Relaxed structures: La3Pt2Zn4

In La3Pt2Zn4, one Pt atom in 6 was replaced by Ni or Cu. All runs used one cell of 27 atoms, in which the atoms and the lattice relaxed.

La3Pt2Zn4 (C2/m), relaxed in r2SCAN:
{"group": "C2/m", "cell": {"a": 11.197, "b": 4.428, "c": 8.64, "beta": 109.34}, "sites": [["La", "2a", 0, 0, 0], ["La", "4i", 0.177, 0.5, 0.6557], ["Pt", "4i", 0.1076, 0.5, 0.2733], ["Zn", "4i", 0.0414, 0, 0.3789], ["Zn", "4i", 0.2236, 0.5, 0.0551]]}

La3Pt2Zn4 (C2/m), relaxed in PBEsol:
{"group": "C2/m", "cell": {"a": 10.905, "b": 4.437, "c": 8.559, "beta": 111.18}, "sites": [["La", "2a", 0, 0, 0], ["La", "4i", 0.1782, 0.5, 0.6537], ["Pt", "4i", 0.1042, 0.5, 0.2712], ["Zn", "4i", 0.0379, 0, 0.3766], ["Zn", "4i", 0.2224, 0.5, 0.0537]]}

Ni substituting for Pt in La3Pt2Zn4 (C2/m), 1 in 6, relaxed in r2SCAN:
27
Lattice="2.9978 0 -8.0715 -5.5998 -6.6157 -0.112 -5.5998 6.6157 -0.112" pbc="T T T"
La -8.187 0 -8.292
Zn -5.857 -2.193 -7.809
Zn -5.857 2.193 -7.809
Zn -0.252 0 -7.692
Pt -2.224 -4.401 -5.961
Pt -2.224 4.401 -5.961
Pt -2.193 0 -5.948
La -5.628 0 -5.444
La -0.018 -2.221 -5.322
La -0.018 2.221 -5.322
Zn -8.863 0 -5.213
Zn -3.292 -2.191 -5.11
Zn -3.292 2.191 -5.11
Zn -4.979 -2.108 -3.158
Zn -4.979 2.108 -3.158
Zn 0.683 0 -3.061
La -8.205 -2.226 -2.965
La -8.205 2.226 -2.965
La -2.563 0 -2.845
Pt -5.97 -4.391 -2.346
Ni -6.005 0 -2.344
Pt -5.97 4.391 -2.346
Zn -7.888 0 -0.685
Zn -2.322 -2.207 -0.483
Zn -2.322 2.207 -0.483
La -5.597 -2.19 -0.115
La -5.597 2.19 -0.115

Ni substituting for Pt in La3Pt2Zn4 (C2/m), 1 in 6, relaxed in PBEsol:
27
Lattice="3.0673 0 -7.9644 -5.4479 -6.627 -0.0058 -5.4479 6.627 -0.0058" pbc="T T T"
Zn -5.569 -2.202 -7.554
Zn -5.569 2.202 -7.554
Zn -0.082 0 -7.514
Pt -2.092 -4.407 -5.822
Pt -2.051 0 -5.798
Pt -2.092 4.407 -5.822
La 0.06 -2.229 -5.196
La -5.4 0 -5.215
La 0.06 2.229 -5.196
Zn -3.14 -2.194 -4.968
Zn -8.572 0 -4.973
Zn -3.14 2.194 -4.968
Zn -4.755 -2.117 -2.992
Zn 0.751 0 -2.995
Zn -4.755 2.117 -2.992
La -7.912 -2.231 -2.77
La -7.912 2.231 -2.77
La -2.429 0 -2.746
Pt -5.732 -4.396 -2.168
Ni -5.777 0 -2.173
Pt -5.732 4.396 -2.168
Zn -7.679 0 -0.523
Zn -2.228 -2.214 -0.407
Zn -2.228 2.214 -0.407
La -5.441 -2.17 -0.015
La -10.876 0 -0.013
La -5.441 2.17 -0.015

Cu substituting for Pt in La3Pt2Zn4 (C2/m), 1 in 6, relaxed in r2SCAN:
27
Lattice="2.9952 0 -8.0886 -5.5736 -6.6638 -0.1028 -5.5736 6.6638 -0.1028" pbc="T T T"
La -2.594 -2.305 -8.17
La -2.594 2.305 -8.17
La 2.982 0 -8.06
Zn -5.805 -2.205 -7.811
Zn -0.332 0 -7.773
Zn -5.805 2.205 -7.811
Pt -2.211 0 -5.967
Pt -2.184 -4.447 -5.946
Pt -2.184 4.447 -5.946
La -5.541 0 -5.498
La -0.007 -2.211 -5.338
La -0.007 2.211 -5.338
Zn -8.768 0 -5.153
Zn -3.266 -2.22 -5.112
Zn -3.266 2.22 -5.112
Zn -4.934 -2.152 -3.147
Zn -4.934 2.152 -3.147
La -8.181 -2.275 -2.955
Zn 0.725 0 -3.025
La -8.181 2.275 -2.955
La -2.518 0 -2.876
Pt -5.943 -4.432 -2.346
Cu -5.899 0 -2.292
Pt -5.943 4.432 -2.346
Zn -7.847 0 -0.664
Zn -2.372 -2.203 -0.523
Zn -2.372 2.203 -0.523

Cu substituting for Pt in La3Pt2Zn4 (C2/m), 1 in 6, relaxed in PBEsol:
27
Lattice="3.0737 0 -7.9829 -5.4243 -6.6719 0.0079 -5.4243 6.6719 0.0079" pbc="T T T"
La 3.046 0 -7.955
La -2.381 -2.314 -7.95
La -2.381 2.314 -7.95
Zn -0.214 0 -7.656
Zn -5.52 -2.208 -7.55
Zn -5.52 2.208 -7.55
Pt -2.039 -4.455 -5.79
Pt -2.072 0 -5.834
Pt -2.039 4.455 -5.79
La -5.302 0 -5.257
La 0.09 -2.207 -5.222
La 0.09 2.207 -5.222
Zn -3.101 -2.224 -4.953
Zn -3.101 2.224 -4.953
Zn -8.458 0 -4.89
Zn -4.699 -2.159 -2.96
Zn 0.801 0 -2.953
Zn -4.699 2.159 -2.96
La -2.374 0 -2.791
La -7.878 -2.267 -2.748
La -7.878 2.267 -2.748
Pt -5.709 -4.44 -2.168
Pt -5.709 4.44 -2.168
Cu -5.637 0 -2.081
Zn -2.313 -2.205 -0.482
Zn -7.615 0 -0.473
Zn -2.313 2.205 -0.482
